Relaxed structures: Hg7Se2Te5

In Hg7Se2Te5, one Hg atom in 14 (site 5 of 7) was replaced by V or Sb. All runs used one cell of 28 atoms, in which the atoms and the lattice relaxed.

Hg7Se2Te5 (P1), relaxed in r2SCAN:
28
Lattice="7.585 2.2875 0.0127 0.0015 9.1453 0.0017 -1.3562 4.5749 13.6099" pbc="T T T"
Te 4.842 2.289 0.401
Te 4.843 6.861 0.402
Hg 4.232 4.574 1.953
Hg 4.233 9.146 1.954
Te 1.423 4.574 2.426
Te 1.423 9.147 2.427
Hg 0.733 2.286 3.949
Hg 0.733 6.859 3.95
Te 5.516 4.575 4.459
Te 5.516 9.147 4.46
Hg 4.688 6.859 5.922
Hg 4.688 11.432 5.923
Se 2.041 6.861 6.314
Se 2.042 11.434 6.315
Hg 1.414 4.573 7.653
Hg 1.415 9.146 7.654
Te 6.233 6.863 8.314
Te 6.234 11.436 8.314
Hg 5.61 9.148 9.872
Hg 5.611 13.72 9.873
Te 2.767 4.575 10.152
Te 2.768 9.148 10.153
Hg 1.946 6.86 11.602
Hg 1.947 11.432 11.602
Se -0.665 6.863 12.196
Se -0.664 11.435 12.197
Hg -1.305 4.574 13.546
Hg -1.305 9.147 13.547

Hg7Se2Te5 (P1), relaxed in PBEsol:
28
Lattice="7.5151 2.2667 0.0122 0.002 9.0601 0.0017 -1.3441 4.5323 13.4849" pbc="T T T"
Te 4.8 2.268 0.403
Te 4.801 6.798 0.404
Hg 4.18 4.531 1.935
Hg 4.181 9.061 1.936
Te 1.403 4.532 2.403
Te 1.404 9.062 2.404
Hg 0.728 2.265 3.918
Hg 0.729 6.795 3.919
Te 5.466 4.532 4.414
Te 5.467 9.062 4.415
Hg 4.65 6.795 5.863
Hg 4.651 11.325 5.864
Se 2.025 6.798 6.259
Se 2.026 11.328 6.26
Hg 1.404 4.531 7.585
Hg 1.405 9.061 7.586
Te 6.176 6.799 8.234
Te 6.177 11.329 8.235
Hg 5.552 9.063 9.775
Hg 5.554 13.593 9.776
Te 2.741 4.533 10.063
Te 2.742 9.063 10.064
Hg 1.935 6.796 11.506
Hg 1.936 11.326 11.507
Se -0.66 6.799 12.079
Se -0.659 11.329 12.08
Hg -1.29 4.532 13.412
Hg -1.289 9.062 13.413

Hg7Se2Te5 (P1), relaxed in r2SCAN+D3(BJ)-ATM:
28
Lattice="7.5504 2.2771 0.0141 0.0015 9.1033 0.0018 -1.3475 4.5541 13.5424" pbc="T T T"
Te 4.82 2.278 0.396
Te 4.821 6.83 0.397
Hg 4.221 4.553 1.944
Hg 4.221 9.104 1.945
Te 1.421 4.553 2.414
Te 1.422 9.105 2.415
Hg 0.727 2.276 3.926
Hg 0.728 6.828 3.927
Te 5.491 4.553 4.441
Te 5.492 9.105 4.442
Hg 4.666 6.827 5.899
Hg 4.666 11.379 5.9
Se 2.03 6.83 6.282
Se 2.031 11.382 6.282
Hg 1.408 4.552 7.61
Hg 1.409 9.104 7.61
Te 6.207 6.832 8.277
Te 6.207 11.383 8.278
Hg 5.586 9.106 9.83
Hg 5.587 13.658 9.831
Te 2.756 4.554 10.098
Te 2.757 9.106 10.099
Hg 1.937 6.828 11.54
Hg 1.938 11.38 11.541
Se -0.66 6.831 12.141
Se -0.659 11.383 12.141
Hg -1.296 4.553 13.482
Hg -1.295 9.105 13.483

V substituting for Hg (site 5 of 7) in Hg7Se2Te5 (P1), 1 in 14, spin-polarized, relaxed in r2SCAN:
28
Lattice="7.5361 2.2996 0.0364 0.002 9.1917 0.0002 -1.3038 4.5959 13.4551" pbc="T T T"
Te 4.78 2.325 0.366
Te 4.801 6.867 0.403
Hg 4.167 9.2 1.861
Hg 4.207 4.584 1.958
Te 1.381 9.205 2.426
Te 1.405 4.581 2.489
Hg 0.7 6.905 3.932
Hg 0.71 2.282 3.992
Te 5.433 9.205 4.399
Te 5.439 4.594 4.486
Hg 4.655 6.928 5.88
Hg 4.736 11.465 5.968
Se 1.99 6.942 6.346
Se 2.053 11.453 6.376
V 1.55 9.198 7.369
Hg 1.413 4.61 7.657
Te 6.475 11.472 8.224
Te 6.198 6.897 8.265
Te 2.702 9.216 9.839
Hg 5.563 9.233 9.759
Hg 5.688 13.728 9.75
Te 2.847 13.77 10.074
Hg 1.977 6.942 11.377
Hg 1.969 11.449 11.439
Se -0.628 6.909 12.04
Se -0.618 11.476 12.094
Hg -1.264 4.611 13.369
Hg -1.236 9.176 13.436

V substituting for Hg (site 5 of 7) in Hg7Se2Te5 (P1), 1 in 14, spin-polarized, relaxed in PBEsol:
28
Lattice="7.4711 2.2751 0.0344 0.0055 9.0825 0.0019 -1.2943 4.5433 13.345" pbc="T T T"
Te 4.747 2.304 0.358
Te 4.768 6.785 0.403
Hg 4.119 9.096 1.84
Hg 4.144 4.529 1.94
Te 1.365 9.106 2.402
Te 1.38 4.518 2.491
Hg 0.702 6.839 3.903
Hg 0.678 2.241 3.987
Te 5.393 9.096 4.346
Te 5.365 4.545 4.453
Hg 4.618 6.865 5.843
Hg 4.701 11.315 5.907
Se 1.967 6.932 6.307
Se 2.032 11.239 6.348
V 1.514 9.085 7.356
Hg 1.421 4.553 7.553
Te 6.446 11.352 8.146
Te 6.16 6.817 8.187
Te 2.675 9.108 9.729
Hg 5.526 9.127 9.66
Hg 5.63 13.58 9.685
Te 2.824 13.609 9.976
Hg 1.965 6.858 11.296
Hg 1.972 11.315 11.355
Se -0.624 6.833 11.934
Se -0.599 11.337 11.995
Hg -1.242 4.558 13.245
Hg -1.214 9.067 13.331

V substituting for Hg (site 5 of 7) in Hg7Se2Te5 (P1), 1 in 14, spin-polarized, relaxed in r2SCAN+D3(BJ)-ATM:
28
Lattice="7.4996 2.2905 0.0408 0.0018 9.156 0.0026 -1.2903 4.5815 13.3778" pbc="T T T"
Te 4.754 2.321 0.36
Te 4.781 6.837 0.4
Hg 4.154 9.163 1.845
Hg 4.194 4.567 1.955
Te 1.379 9.169 2.416
Te 1.403 4.562 2.482
Hg 0.692 6.878 3.91
Hg 0.715 2.27 3.978
Te 5.403 9.178 4.378
Te 5.419 4.571 4.471
Hg 4.64 6.902 5.844
Hg 4.706 11.421 5.956
Se 1.984 6.91 6.299
Se 2.039 11.418 6.351
V 1.55 9.16 7.313
Hg 1.4 4.6 7.616
Te 6.162 6.876 8.228
Te 6.455 11.425 8.185
Hg 5.533 9.204 9.719
Hg 5.671 13.671 9.699
Te 2.689 9.189 9.777
Te 2.842 13.716 10.018
Hg 1.977 6.918 11.3
Hg 1.96 11.406 11.376
Se -0.615 6.885 11.975
Se -0.613 11.436 12.033
Hg -1.25 4.598 13.297
Hg -1.214 9.141 13.365

V substituting for Hg (site 5 of 7) in Hg7Se2Te5 (P1), 1 in 14, spin-polarized, relaxed in r2SCANh:
28
Lattice="7.5102 2.293 0.0316 0.0022 9.1646 0.0011 -1.308 4.5836 13.4255" pbc="T T T"
Te 4.761 2.316 0.372
Te 4.783 6.847 0.405
Hg 4.155 9.17 1.865
Hg 4.191 4.572 1.954
Te 1.376 9.17 2.426
Te 1.396 4.573 2.465
Hg 0.695 6.876 3.931
Hg 0.73 2.284 3.974
Te 5.411 9.182 4.395
Te 5.439 4.574 4.463
Hg 4.647 6.894 5.849
Hg 4.709 11.443 5.957
Se 1.992 6.882 6.311
Se 2.043 11.464 6.348
V 1.547 9.172 7.322
Hg 1.387 4.603 7.666
Te 6.157 6.882 8.246
Te 6.428 11.435 8.205
Hg 5.529 9.213 9.743
Hg 5.661 13.688 9.717
Te 2.685 9.193 9.828
Te 2.826 13.73 10.063
Hg 1.97 6.929 11.353
Hg 1.954 11.413 11.42
Se -0.631 6.882 12.015
Se -0.629 11.445 12.063
Hg -1.271 4.597 13.349
Hg -1.245 9.147 13.39

Sb substituting for Hg (site 5 of 7) in Hg7Se2Te5 (P1), 1 in 14, relaxed in r2SCAN:
28
Lattice="7.6169 2.3337 -0.0173 -0.0034 9.3452 -0.0263 -1.406 4.6343 13.5128" pbc="T T T"
Hg 0.036 0.073 0.009
Te 4.827 2.338 0.317
Te 4.882 6.946 0.413
Hg 4.231 9.364 1.799
Hg 4.222 4.613 1.906
Te 1.424 4.632 2.401
Te 1.439 9.278 2.442
Hg 0.825 2.312 3.89
Hg 0.698 6.941 3.909
Te 5.616 4.575 4.369
Te 5.503 9.305 4.364
Hg 4.725 6.913 5.67
Hg 4.847 11.646 5.853
Se 2.109 6.754 6.216
Se 2.14 11.83 6.278
Sb 1.374 9.394 7.349
Hg 1.363 4.705 7.734
Te 6.189 6.963 8.158
Te 6.216 11.745 8.361
Hg 5.548 9.259 9.675
Hg 5.593 14.215 9.905
Te 2.623 9.378 9.959
Te 2.76 13.967 10.131
Hg 1.819 6.989 11.435
Hg 1.844 11.752 11.626
Se -0.782 6.946 12.05
Se -0.735 11.647 12.205
Hg -1.344 9.254 13.406

Sb substituting for Hg (site 5 of 7) in Hg7Se2Te5 (P1), 1 in 14, relaxed in PBEsol:
28
Lattice="7.5432 2.323 -0.0209 0.0141 9.2452 -0.0396 -1.3835 4.5625 13.3947" pbc="T T T"
Te 4.787 2.316 0.334
Te 4.84 6.886 0.39
Hg 4.187 9.259 1.782
Hg 4.194 4.589 1.881
Te 1.424 4.595 2.386
Te 1.425 9.2 2.393
Hg 0.701 6.895 3.847
Hg 0.793 2.299 3.862
Te 5.551 4.566 4.336
Te 5.461 9.214 4.309
Hg 4.696 6.881 5.669
Hg 4.813 11.538 5.761
Se 2.078 6.708 6.161
Se 2.148 11.728 6.175
Sb 1.401 9.268 7.273
Hg 1.357 4.637 7.654
Te 6.14 6.878 8.107
Te 6.166 11.574 8.252
Hg 5.496 9.154 9.615
Hg 5.567 13.978 9.759
Te 2.622 9.232 9.902
Te 2.761 13.796 10.02
Hg 1.828 6.875 11.367
Hg 1.868 11.573 11.473
Se -0.756 6.864 11.961
Se -0.697 11.501 12.066
Hg -1.31 9.163 13.299
Hg -1.345 4.618 13.364

Sb substituting for Hg (site 5 of 7) in Hg7Se2Te5 (P1), 1 in 14, relaxed in r2SCAN+D3(BJ)-ATM:
28
Lattice="7.5745 2.3295 -0.0185 0.0012 9.3134 -0.0416 -1.3912 4.5955 13.3849" pbc="T T T"
Hg 0.031 0.095 0.055
Te 4.787 2.339 0.284
Te 4.867 6.897 0.389
Hg 4.244 9.324 1.727
Hg 4.21 4.584 1.899
Te 1.423 4.645 2.383
Te 1.466 9.237 2.429
Hg 0.867 2.317 3.837
Hg 0.684 6.931 3.913
Te 5.62 4.535 4.33
Te 5.461 9.286 4.315
Hg 4.733 6.877 5.574
Hg 4.812 11.612 5.825
Se 2.126 6.721 6.185
Se 2.135 11.828 6.205
Sb 1.345 9.345 7.163
Hg 1.334 4.693 7.703
Te 6.139 6.929 8.085
Te 6.198 11.679 8.294
Hg 5.454 9.214 9.588
Te 2.56 9.327 9.787
Hg 5.603 14.142 9.801
Te 2.775 13.88 10.038
Hg 1.808 6.951 11.268
Hg 1.831 11.668 11.496
Se -0.777 6.886 11.926
Se -0.726 11.587 12.115
Hg -1.307 9.181 13.262
